Relaxed structures: Li2Fe3TeO8

Biaxial strain was applied to Li2Fe3TeO8 in the (0001) plane. Positive strain is tensile. Indices refer to the conventional cell of the ordered crystal (P63mc). The atoms and the rest of the lattice relaxed, so that the only stress is the imposed one.

Li2Fe3TeO8 (P63mc), spin-polarized, unstable to distortion according to a learned potential, relaxed in PBE (VASP):
{"group": "P6_3mc", "cell": {"a": 5.956, "c": 9.884}, "sites": [["Fe", "6c", 0.1705, 0.3409, 0.2136], ["Li", "2a", 0, 0, 0.487], ["Li", "2b", "1/3", "2/3", 0.9104], ["O", "2a", 0, 0, 0.3006], ["O", "2b", "1/3", "2/3", 0.1102], ["O", "6c", 0.0354, 0.5177, 0.3492], ["O", "6c", 0.1676, 0.3352, 0.5908], ["Te", "2b", "1/3", "2/3", 0.4846]]}

Li2Fe3TeO8 (P63mc), +0.75% biaxial strain in the (0001) plane, spin-polarized, relaxed in PBE (VASP):
{"group": "P6_3mc", "cell": {"a": 6.0, "c": 9.837}, "sites": [["Fe", "6c", 0.1707, 0.3414, 0.2135], ["Li", "2a", 0, 0, 0.4871], ["Li", "2b", "1/3", "2/3", 0.9094], ["O", "2a", 0, 0, 0.2998], ["O", "2b", "1/3", "2/3", 0.1096], ["O", "6c", 0.037, 0.5185, 0.3495], ["O", "6c", 0.1683, 0.3365, 0.5912], ["Te", "2b", "1/3", "2/3", 0.4852]]}

Li2Fe3TeO8 (P63mc), +1.5% biaxial strain in the (0001) plane, spin-polarized, relaxed in PBE (VASP):
{"group": "P6_3mc", "cell": {"a": 6.045, "c": 9.786}, "sites": [["Fe", "6c", 0.1709, 0.3419, 0.2134], ["Li", "2a", 0, 0, 0.4873], ["Li", "2b", "1/3", "2/3", 0.909], ["O", "2a", 0, 0, 0.2988], ["O", "2b", "1/3", "2/3", 0.1091], ["O", "6c", 0.0389, 0.5195, 0.3499], ["O", "6c", 0.1691, 0.3381, 0.5913], ["Te", "2b", "1/3", "2/3", 0.4857]]}

Li2Fe3TeO8 (P63mc), +2.25% biaxial strain in the (0001) plane, spin-polarized, relaxed in PBE (VASP):
{"group": "P6_3mc", "cell": {"a": 6.089, "c": 9.736}, "sites": [["Fe", "6c", 0.1712, 0.3425, 0.2133], ["Li", "2a", 0, 0, 0.487], ["Li", "2b", "1/3", "2/3", 0.9083], ["O", "2a", 0, 0, 0.2974], ["O", "2b", "1/3", "2/3", 0.1087], ["O", "6c", 0.0407, 0.5204, 0.3503], ["O", "6c", 0.1699, 0.3398, 0.5917], ["Te", "2b", "1/3", "2/3", 0.4864]]}

Li2Fe3TeO8 (P63mc), +2.25% biaxial strain in the (0001) plane, spin-polarized, relaxed in r2SCAN (VASP):
{"group": "P6_3mc", "cell": {"a": 6.048, "c": 9.555}, "sites": [["Fe", "6c", 0.1715, 0.343, 0.2128], ["Li", "2a", 0, 0, 0.4861], ["Li", "2b", "1/3", "2/3", 0.9064], ["O", "2a", 0, 0, 0.2961], ["O", "2b", "1/3", "2/3", 0.1078], ["O", "6c", 0.0433, 0.5217, 0.3526], ["O", "6c", 0.1729, 0.3458, 0.5915], ["Te", "2b", "1/3", "2/3", 0.4866]]}

Li2Fe3TeO8 (P63mc), +2.25% biaxial strain in the (0001) plane, other dimensions held, spin-polarized, relaxed in PBE (VASP):
{"group": "P6_3mc", "cell": {"a": 6.089, "c": 9.885}, "sites": [["Fe", "6c", 0.1714, 0.3427, 0.214], ["Li", "2a", 0, 0, 0.4861], ["Li", "2b", "1/3", "2/3", 0.9103], ["O", "2a", 0, 0, 0.2967], ["O", "2b", "1/3", "2/3", 0.1106], ["O", "6c", 0.041, 0.5205, 0.3498], ["O", "6c", 0.1699, 0.3397, 0.5908], ["Te", "2b", "1/3", "2/3", 0.4859]]}
